Li3TiFe4O8 (P-1)

The starting structure is Materials Project mp-755734.

Method
VASP relaxed the atoms and the lattice in PBE+U, with PBE PAW potentials (Li_sv, O, Ti_pv, Fe_pv), a 520 eV cutoff, Gaussian smearing of 0.05 eV, U = 5.3 eV on Fe d and 5×5×5 k-points along the computed cell's own vectors. r2SCAN was run once at that geometry, with no U, from the same starting spins. The spins are collinear and spin–orbit coupling is left out, so no moment has an orbital part. An atom's moment is the part within a sphere round it, so the atoms' moments needn't add up to the cell's. In a test, such moments on V to Ni lay typically 0.2 to 0.4 μB from measured ordered moments. In a test, a search of spin orders like the one below ended with antiparallel spins for three in four known antiferromagnets, and with parallel ones for seven in eight ferromagnets.

Computing times, on virtual CPUs of a shared Intel Xeon server
Method | k-points | Work | Runs | Total CPU time
PBE+U (VASP) | 5×5×5 | 1 cell of 16 atoms, relaxed | 10 | 21 h
r2SCAN (VASP) | 5×5×5 | 1 cell of 16 atoms, fixed geometry | 1 | 2.5 h
A total includes any relaxation, mostly from another method's geometry, and further runs for band edges, spin states, other properties or references, whose cells and meshes can differ.

A machine-learned potential finds that the relaxed structure, once disturbed, distorts and gains about 16 meV per atom or more. The relaxed crystal lies within 0.1 Å of the higher symmetry C2/m. In a test of crystals so near a higher symmetry, about one in twenty had stopped over 1 meV per atom short of its minimum. The PBE+U formation energy is against the pure elements, each relaxed by the same method but with no U on Fe. It includes the fitted corrections of Wang et al. (2021) that the Materials Project uses: −0.687 eV for each O and −2.256 eV for each Fe. In a test on known compounds, such values lay typically 0.05 eV per atom from measured enthalpies, and over 0.18 in one case of ten. It doesn't show whether the crystal is stable against other compounds.

Results
Property | Method and value
Net spin moment of the 16-atom cell | PBE+U gives 1.00 μB, r2SCAN gives 0.49 μB
Formation energy | PBE+U gives −2.134 eV/atom
Volume | PBE+U gives 9.70 Å³ per atom

In PBE+U the state given has antiparallel spins that don't cancel, and a gap at the computed k-points. Its spins started with sizes of 5 μB on Fe. The crystal was first relaxed from a start with parallel spins, and two other patterns of signs were then tried at that geometry. The lower lay 31 meV per atom of Fe below the first state, so it was relaxed in its turn and is the one given. The first had parallel spins, with a net moment of 17.00 μB for this cell. An order that wasn't tried may lie lower. The relaxation kept the symmetry of the atoms and their starting spins. Any distortions of under 0.02 Å were then averaged out. The crystal started in the space group C2/m and ended in P-1. That change may belong to this one state at 0 K, and need not be seen in a sample. r2SCAN reached another spin state than PBE+U did.

Structure
The crystal is triclinic (P-1). Its 16-atom cell in extended XYZ format, in Å:
16
Lattice="5.1491 -3.0585 -0.0178 5.1634 3.0825 -0.0187 -3.5279 -0.0089 4.9141" pbc="T T T"
Li 2.582 1.541 -0.009
Li -1.764 -0.004 2.457
Li 2.575 -1.529 -0.009
O 6.707 0.018 1.197
O 2.535 -1.38 3.729
O 2.534 1.392 3.733
O 1.716 0.001 1.225
O 5.069 0.014 3.652
O 4.251 -1.377 1.145
O 4.25 1.395 1.148
O 0.078 -0.003 3.681
Ti 5.156 0.012 -0.018
Fe 3.392 0.008 2.439
Fe 0 0 0
Fe 0.818 1.537 2.448
Fe 0.811 -1.534 2.448

Spin moments in μB, in the same order of atoms:
PBE+U: 0.00 0.00 0.00 0.00 0.03 0.09 0.06 0.06 0.09 0.03 0.00 0.01 4.23 −3.68 3.73 −3.70
r2SCAN: 0.00 0.00 0.00 0.00 −0.03 0.10 0.00 0.00 0.10 −0.03 0.00 0.08 3.86 −3.57 3.75 −3.79